Computed properties of InB3N3P (Amm2)

This crystal was derived from AlB3N3P (Amm2; itself made from BN by substitution) by replacing Al by In.

Method
VASP relaxed the cell in r2SCAN, with PBE PAW potentials (B, N, P, In_d), a 520 eV cutoff, Gaussian smearing of 0.1 eV. A copy was also relaxed with PBEsol (VASP).

Computing times, on virtual CPUs of a shared Intel Xeon server
Method | k-points | One run
r2SCAN (VASP) | 15×8×8 | 4.1 min on 2 CPUs
PBEsol (VASP) | 15×8×8 | 3.4 min on 1 CPU
SCAN (VASP) | 15×8×8 | 3.5 min on 4 CPUs
HSE06 (VASP) | 12×6×6 | 16 min on 16 CPUs
HSEsol (VASP) | 12×6×6 | 14 min on 16 CPUs
One run is the wall time to compute the 8-atom cell from scratch, at fixed geometry with those k-points, plus any analysis of its bands, orbitals and charges, which differs between methods. HSE06 (VASP) takes its exact exchange from every second k-point along each axis. HSEsol (VASP) takes its exact exchange from every second k-point along each axis.

An atom moved by 1.1 Å as the cell relaxed, so its bonds may not be those that it was built with. The cell's proportions changed by 44% as it relaxed. A machine-learned potential finds that this structure, once disturbed, distorts and gains at least 70 meV per atom. The formation energy's elemental references include orthorhombic P. Optical values are for the mean permittivity over polarisations, from direct transitions, broadened by 0.1 eV or more, and lack excitons, local fields and phonons. They have a k-mesh of their own (28×16×16), which can leave them a few per cent off. Free electrons have Gaussian fillings of 0.2 eV here, and an assumed damping of 0.1 eV. In tests on known metals, the reflectance of orange or red light was typically 5 points off, but up to 30 in coloured ones such as copper and gold. In tests on known crystals, the index and extinction at 193 nm were typically 0.1 off, and at times 0.6.

Properties
Property | Method and value
Formation energy (eV/atom) | r2SCAN gives −0.398, PBEsol gives −0.330
Volume per atom (Å³) | r2SCAN gives 14.49, PBEsol gives 14.29
Reflectance at 589 nm (%) | r2SCAN gives 30.5, PBEsol gives 33.7
Refractive index at 589 nm | r2SCAN gives 2.44, PBEsol gives 2.66
Extinction coefficient at 193 nm | r2SCAN gives 1.22, PBEsol gives 1.37

It has no band gap in r2SCAN. It has none in HSE06 or HSEsol either. The tight-binding model GFN1-xTB disagrees on the volume per atom, giving 15.61 Å³. The machine-learned potential SevenNet-0 has no result, as it relaxes the crystal to another structure.

Structure
Orthorhombic, Amm2 (No. 38), with a = 2.587 Å, b = 7.717 Å, c = 11.614 Å
B 2a (0, 0, 0.9333), 4e (1/2, 0.204, 0.2067)
N 4d (0, 0.264, 0.1735), 2b (1/2, 0, 0.9327)
In 2a (0, 0, 0.5607)
P 2b (1/2, 0, 0.3128)